Relaxed structures: ScHf2Fe9

Biaxial strain was applied to ScHf2Fe9 in the (0001) plane. Positive strain is tensile. Indices refer to the conventional cell of the ordered crystal (R-3m). The atoms and the rest of the lattice relaxed, so that the only stress is the imposed one.

ScHf2Fe9 (R-3m), +1.5% biaxial strain in the (0001) plane, spin-polarized, relaxed in PBEsol (VASP):
{"group": "R-3m", "cell": {"a": 4.864, "c": 23.092}, "sites": [["Fe", "3b", 0, 0, 0.5], ["Fe", "6c", 0, 0, 0.3335], ["Fe", "18h", 0.0043, 0.5021, 0.9161], ["Hf", "6c", 0, 0, 0.1416], ["Sc", "3a", 0, 0, 0]]}

ScHf2Fe9 (R-3m), +3% biaxial strain in the (0001) plane, spin-polarized, relaxed in PBEsol (VASP):
{"group": "R-3m", "cell": {"a": 4.936, "c": 22.846}, "sites": [["Fe", "3b", 0, 0, 0.5], ["Fe", "6c", 0, 0, 0.3336], ["Fe", "18h", 0.0042, 0.5021, 0.916], ["Hf", "6c", 0, 0, 0.1418], ["Sc", "3a", 0, 0, 0]]}

ScHf2Fe9 (R-3m), +4.5% biaxial strain in the (0001) plane, spin-polarized, relaxed in PBEsol (VASP):
{"group": "R-3m", "cell": {"a": 5.008, "c": 22.625}, "sites": [["Fe", "3b", 0, 0, 0.5], ["Fe", "6c", 0, 0, 0.3336], ["Fe", "18h", 0.0042, 0.5021, 0.9159], ["Hf", "6c", 0, 0, 0.1421], ["Sc", "3a", 0, 0, 0]]}

ScHf2Fe9 (R-3m), +4.5% biaxial strain in the (0001) plane, other dimensions held, spin-polarized, relaxed in PBEsol (VASP):
{"group": "R-3m", "cell": {"a": 5.008, "c": 23.349}, "sites": [["Fe", "3b", 0, 0, 0.5], ["Fe", "6c", 0, 0, 0.3333], ["Fe", "18h", 0.0033, 0.5016, 0.9157], ["Hf", "6c", 0, 0, 0.1423], ["Sc", "3a", 0, 0, 0]]}
